Computed properties of SrCaTi4O10 (P1)

This crystal was derived from CaGe2O5 (P-1) by replacing 50% of the Ca by Sr in an ordered pattern, then replacing Ge by Ti.

How was it computed?
r2SCAN: meta-GGA DFT (VASP), gave the structure
HSE06: hybrid DFT (VASP), relaxed for itself
PBEsol: plane-wave DFT (VASP), relaxed for itself

Computing times, on virtual CPUs of a shared Intel Xeon server
Method | k-points | One run
r2SCAN (VASP) | 5×5×4 | not given
r2SCAN (GPAW) | 5×5×4 | 27 min on 8 CPUs
PBEsol (VASP) | 5×5×4 | not given
HSE06 (VASP) | 3×3×2 | not given
One run is the wall time to compute the 16-atom cell from scratch, at fixed geometry with those k-points, plus any analysis of its bands, orbitals and charges, which differs between methods. Semilocal runs correct the energies, forces and stresses of HSE06 (VASP) for a coarse k-mesh, and a single run's time leaves them out.

The HSE06 k-mesh is coarse, which can put its gap about 0.1 eV off.

Where are the atoms?
Triclinic, P1 (No. 1), with a = 5.664 Å, b = 5.739 Å, c = 7.309 Å, α = 105.3°, β = 103.5°, γ = 105.8°
O (0.055, 0.947, 0.252), (0.932, 0.057, 0.752), (0.077, 0.681, 0.884), (0.896, 0.306, 0.097), (0.264, 0.362, 0.595), (0.761, 0.642, 0.408), (0.310, 0.899, 0.602), (0.710, 0.123, 0.417), (0.362, 0.223, 0.086), (0.626, 0.761, 0.930)
Sr (0.332, 0.682, 0.237)
Ca (0.675, 0.316, 0.754)
Ti (0.989, 0.998, 0.989), (0.010, 0.004, 0.495), (0.313, 0.684, 0.749), (0.688, 0.315, 0.254)

What does the calculation predict?
Property | r2SCAN | HSE06 | PBEsol
Band gap (eV) | 3.29 | 4.65 | 2.90
Formation energy (eV/atom) | −3.406 | −3.278 | −3.196
Volume per atom (Å³) | 13.02 | 13.06 | 12.87

In r2SCAN the gap is indirect; the valence edge is mainly O p; the conduction edge is mainly Ti d.

What is known of its stability?
At 0 K, the machine-learned potential MACE-MPA-0 finds no imaginary vibration in a supercell of 64 atoms.